Relaxed structures: Pt3Pd4Au

One point defect at a time was put into Pt3Pd4Au: Pd vacancy (next to 3 Au, 4 Pd and 5 Pt); Au-on-Pd antisite (next to 3 Au, 4 Pd and 5 Pt). The perfect cell has 32 atoms. Its lattice was held, and the atoms relaxed.

A neutral Pd vacancy (next to 3 Au, 4 Pd and 5 Pt) in Pt3Pd4Au (C2/m), 32-atom cell, relaxed in r2SCAN:
31
Lattice="0 -7.8699 0 8.8252 0 0.0056 -3.5474 3.9349 7.0619" pbc="T T T"
Pt 0.002 -3.935 0.041
Pt 0 0 0.029
Pd 1.762 -5.964 0.919
Pd 6.17 -3.935 0.897
Pd 1.762 -1.906 0.919
Pd 6.2 0 0.863
Pt -0.823 -5.935 1.725
Pt 3.542 -3.935 1.741
Pt -0.823 -1.935 1.725
Pt 3.563 0 1.716
Pd 5.299 -5.919 2.647
Pd 0.907 -3.935 2.646
Pd 5.299 -1.951 2.647
Au -1.755 -3.935 3.517
Au 2.608 -1.888 3.521
Au -1.705 0 3.494
Au 2.608 1.888 3.521
Pd 4.388 -3.935 4.412
Pd -0.001 -1.929 4.388
Pd 4.42 0 4.445
Pd -0.001 1.929 4.388
Pt 1.709 -3.935 5.315
Pt -2.687 -1.966 5.352
Pt 1.7 0 5.352
Pt -2.687 1.966 5.352
Pd -0.923 -3.935 6.167
Pd 3.492 -1.964 6.188
Pd -0.934 0 6.195
Pd 3.492 1.964 6.188
Pt 0.839 -1.97 7.055
Pt 0.839 1.97 7.055

A neutral Pd vacancy (next to 3 Au, 4 Pd and 5 Pt) in Pt3Pd4Au (C2/m), 32-atom cell, relaxed in PBEsol:
31
Lattice="0 -7.8162 0 8.7544 0 0.0059 -3.5186 3.9081 7.0057" pbc="T T T"
Pt 0.003 -3.908 0.032
Pt 0.002 0 0.027
Pd 1.743 -5.916 0.906
Pd 6.12 -3.908 0.887
Pd 1.743 -1.901 0.906
Pd 6.146 0 0.858
Pt -0.826 -5.893 1.719
Pt 3.507 -3.908 1.735
Pt -0.826 -1.923 1.719
Pt 3.521 0 1.713
Pd 5.253 -5.877 2.626
Pd 0.888 -3.908 2.622
Pd 5.253 -1.939 2.626
Au -1.744 -3.908 3.492
Au 2.585 -1.884 3.491
Au -1.694 0 3.472
Au 2.585 1.884 3.491
Pd 4.355 -3.908 4.381
Pd 0 -1.92 4.359
Pd 4.38 0 4.405
Pd 0 1.92 4.359
Pt 1.704 -3.908 5.268
Pt -2.657 -1.952 5.299
Pt 1.697 0 5.297
Pt -2.657 1.952 5.299
Pd -0.908 -3.908 6.127
Pd 3.472 -1.951 6.139
Pd -0.914 0 6.146
Pd 3.472 1.951 6.139
Pt 0.838 -1.956 7.002
Pt 0.838 1.956 7.002

A neutral Au-on-Pd antisite (next to 3 Au, 4 Pd and 5 Pt) in Pt3Pd4Au (C2/m), 32-atom cell, relaxed in r2SCAN:
32
Lattice="0 -7.8699 0 8.8252 0 0.0056 -3.5474 3.9349 7.0619" pbc="T T T"
Pt -0.001 -3.935 0.002
Pd 1.787 -5.896 0.875
Pd 6.187 -3.935 0.885
Pd 1.787 -1.974 0.875
Pd 6.201 0 0.877
Pt 7.963 -5.888 1.716
Pt 3.567 -3.935 1.719
Pt 7.963 -1.982 1.716
Pt 3.588 0 1.716
Pd 5.297 -5.902 2.641
Pd 0.886 -3.935 2.642
Pd 5.297 -1.968 2.641
Au 0.892 0 2.65
Au 2.655 -5.886 3.542
Au -1.772 -3.935 3.531
Au 2.655 -1.984 3.542
Au 7.035 0 3.538
Pd 4.403 -3.935 4.425
Pd -0.023 -1.974 4.431
Pd 4.394 0 4.43
Pd -0.023 1.974 4.431
Pt 1.711 -3.935 5.348
Pt 6.125 -1.966 5.348
Pt 6.125 1.966 5.348
Pt 1.719 0 5.365
Pd -0.924 -3.935 6.186
Pd 3.493 -1.966 6.187
Pd -0.921 0 6.182
Pd 3.493 1.966 6.187
Pt 5.268 -3.935 7.05
Pt 0.862 -1.968 7.062
Pt 0.862 1.968 7.062

A neutral Au-on-Pd antisite (next to 3 Au, 4 Pd and 5 Pt) in Pt3Pd4Au (C2/m), 32-atom cell, relaxed in PBEsol:
32
Lattice="0 -7.8162 0 8.7544 0 0.0059 -3.5186 3.9081 7.0057" pbc="T T T"
Pt -0.001 -3.908 0
Pd 1.766 -5.854 0.865
Pd 6.132 -3.908 0.876
Pd 1.766 -1.962 0.865
Pd 6.146 0 0.869
Pt 7.891 -5.848 1.713
Pt 3.529 -3.908 1.715
Pt 7.891 -1.968 1.713
Pt 3.549 0 1.713
Pd 5.252 -5.862 2.62
Pd 0.875 -3.908 2.62
Pd 5.252 -1.955 2.62
Au 0.881 0 2.626
Au 2.631 -5.847 3.513
Au -1.759 -3.908 3.504
Au 2.631 -1.969 3.513
Au 6.979 0 3.511
Pd 4.368 -3.908 4.39
Pd -0.02 -1.962 4.398
Pd 4.36 0 4.395
Pd -0.02 1.962 4.398
Pt 1.707 -3.908 5.298
Pt 6.084 -1.953 5.297
Pt 1.714 0 5.312
Pt 6.084 1.953 5.297
Pd -0.909 -3.908 6.141
Pd 3.472 -1.953 6.14
Pd -0.905 0 6.134
Pd 3.472 1.953 6.14
Pt 5.227 -3.908 6.994
Pt 0.857 -1.955 7.008
Pt 0.857 1.955 7.008
